Relaxed structures: NbSi2

One point defect at a time was put into NbSi2: Nb-on-Si antisite; Nb vacancy; Si-on-Nb antisite. The perfect cell has 27 atoms. Its lattice was held, and the atoms relaxed.

NbSi2 (P3212), relaxed in r2SCAN (VASP):
{"group": "P3_212", "cell": {"a": 4.794, "c": 6.575}, "sites": [["Nb", "3a", 0.1666, 0.3331, "1/3"], ["Si", "3a", 0.3499, 0.1749, 0], ["Si", "3a", 0.5081, 0.0163, "1/3"]]}

A neutral Nb-on-Si antisite in NbSi2 (P3212), 27-atom cell, relaxed in r2SCAN (VASP):
27
Lattice="-2.3968 4.1513 6.5753 -2.3968 -4.1513 6.5753 4.7935 0 6.5753" pbc="T T T"
Si -0.012 -1.304 3.273
Si 0.021 1.332 3.311
Nb -1.187 -2.089 5.455
Si 1.113 -0.643 5.464
Si -1.133 0.659 5.504
Nb 1.236 -2.103 7.562
Si -1.184 -0.665 7.622
Si -1.236 -3.446 7.676
Si 3.65 -0.655 7.666
Si 1.122 0.606 7.734
Nb -1.204 2.084 7.673
Nb -2.432 0.025 9.822
Nb 0 -1.396 9.863
Nb 2.432 0.025 9.904
Si 0 1.382 9.863
Nb 0 4.112 9.863
Si 1.236 -3.446 12.05
Si -1.122 0.606 11.991
Si -3.65 -0.655 12.06
Si 1.184 -0.665 12.104
Nb 1.204 2.084 12.053
Nb -1.236 -2.103 12.164
Si 1.133 0.659 14.222
Nb 1.187 -2.089 14.271
Si -1.113 -0.643 14.262
Si -0.021 1.332 16.415
Si 0.012 -1.304 16.453

A neutral Nb-on-Si antisite in NbSi2 (P3212), 27-atom cell, relaxed in PBEsol (VASP):
27
Lattice="-2.3845 4.13 6.5676 -2.3845 -4.13 6.5676 4.7689 0 6.5676" pbc="T T T"
Si -0.012 -1.308 3.271
Si 0.018 1.335 3.307
Nb -1.182 -2.077 5.45
Si 1.118 -0.647 5.456
Si -1.136 0.664 5.497
Nb 1.227 -2.089 7.559
Si -1.179 -0.666 7.617
Si -1.223 -3.429 7.666
Si 3.625 -0.657 7.658
Si 1.129 0.612 7.721
Nb -1.195 2.075 7.666
Nb -2.416 0.021 9.81
Nb 0 -1.395 9.851
Nb 2.416 0.021 9.893
Si 0 1.374 9.851
Nb 0 4.094 9.851
Si 1.223 -3.429 12.037
Si -3.625 -0.657 12.045
Si -1.129 0.612 11.982
Nb 1.195 2.075 12.037
Nb -1.227 -2.089 12.144
Si 1.179 -0.666 12.086
Si -1.118 -0.647 14.246
Si 1.136 0.664 14.206
Nb 1.182 -2.077 14.253
Si 0.012 -1.308 16.432
Si -0.018 1.335 16.396

A neutral Nb vacancy in NbSi2 (P3212), 27-atom cell, relaxed in r2SCAN (VASP):
{"group": "C2", "cell": {"a": 13.997, "b": 8.303, "c": 8.137, "beta": 123.88}, "sites": [["Nb", "4c", 0.0281, 0.6377, 0.2202], ["Nb", "4c", 0.1393, 0.1383, 0.1087], ["Nb", "4c", 0.1676, 0.3894, 0.8364], ["Nb", "4c", 0.1954, 0.1407, 0.5526], ["Si", "2b", 0, 0.2303, 0.5], ["Si", "2b", 0, 0.5451, 0.5], ["Si", "4c", 0.0279, 0.9665, 0.2348], ["Si", "4c", 0.0323, 0.3069, 0.2314], ["Si", "4c", 0.1349, 0.81, 0.1031], ["Si", "4c", 0.1435, 0.4701, 0.1199], ["Si", "4c", 0.1646, 0.7319, 0.8318], ["Si", "4c", 0.1655, 0.0462, 0.8267], ["Si", "4c", 0.1852, 0.8123, 0.5483], ["Si", "4c", 0.1901, 0.4679, 0.5475]]}

A neutral Si-on-Nb antisite in NbSi2 (P3212), 27-atom cell, relaxed in r2SCAN (VASP):
27
Lattice="-2.3968 4.1513 6.5753 -2.3968 -4.1513 6.5753 4.7935 0 6.5753" pbc="T T T"
Si -0.059 -1.353 3.309
Si -0.102 1.304 3.268
Nb -1.269 -2.06 5.533
Si 1.093 -0.659 5.483
Si -1.189 0.672 5.487
Si -1.167 -3.562 7.635
Nb 1.198 -2.125 7.664
Si 3.588 -0.662 7.703
Si -0.893 -0.516 7.671
Si 1.251 0.722 7.671
Nb -1.241 2.1 7.678
Nb -2.418 -0.068 9.809
Si 2.378 2.697 9.826
Si -0.013 -1.366 9.855
Nb 2.351 -0.023 9.913
Si -0.024 1.276 9.86
Nb -0.039 4.096 9.86
Nb -1.241 -2.104 12.004
Si -3.714 -0.654 12.018
Si -1.201 0.626 12.033
Si 1.128 -3.44 12.092
Si 1.079 -0.74 12.075
Nb 1.131 2.07 12.058
Si 1.846 -1.702 14.247
Si -1.176 -0.713 14.214
Si 1.126 0.771 14.283
Si -0.027 1.262 16.475

A neutral Si-on-Nb antisite in NbSi2 (P3212), 27-atom cell, relaxed in PBEsol (VASP):
27
Lattice="-2.3845 4.13 6.5676 -2.3845 -4.13 6.5676 4.7689 0 6.5676" pbc="T T T"
Si -0.052 -1.363 3.307
Si -0.082 1.292 3.274
Nb -1.262 -2.05 5.524
Si 1.097 -0.658 5.477
Si -1.195 0.67 5.482
Si -1.149 -3.532 7.63
Nb 1.194 -2.108 7.657
Si 3.579 -0.652 7.695
Si -0.915 -0.528 7.662
Si 1.245 0.719 7.662
Nb -1.229 2.088 7.668
Si -0.017 -1.37 9.843
Nb -2.406 -0.068 9.8
Si -0.021 1.279 9.848
Si 2.371 2.681 9.813
Nb -0.031 4.073 9.847
Nb 2.342 -0.026 9.896
Nb -1.236 -2.089 11.996
Si -3.685 -0.656 12.006
Si -1.206 0.636 12.017
Nb 1.128 2.067 12.045
Si 1.122 -3.417 12.079
Si 1.078 -0.717 12.051
Si 1.765 -1.734 14.23
Si -1.16 -0.704 14.197
Si 1.135 0.771 14.262
Si -0.026 1.266 16.453
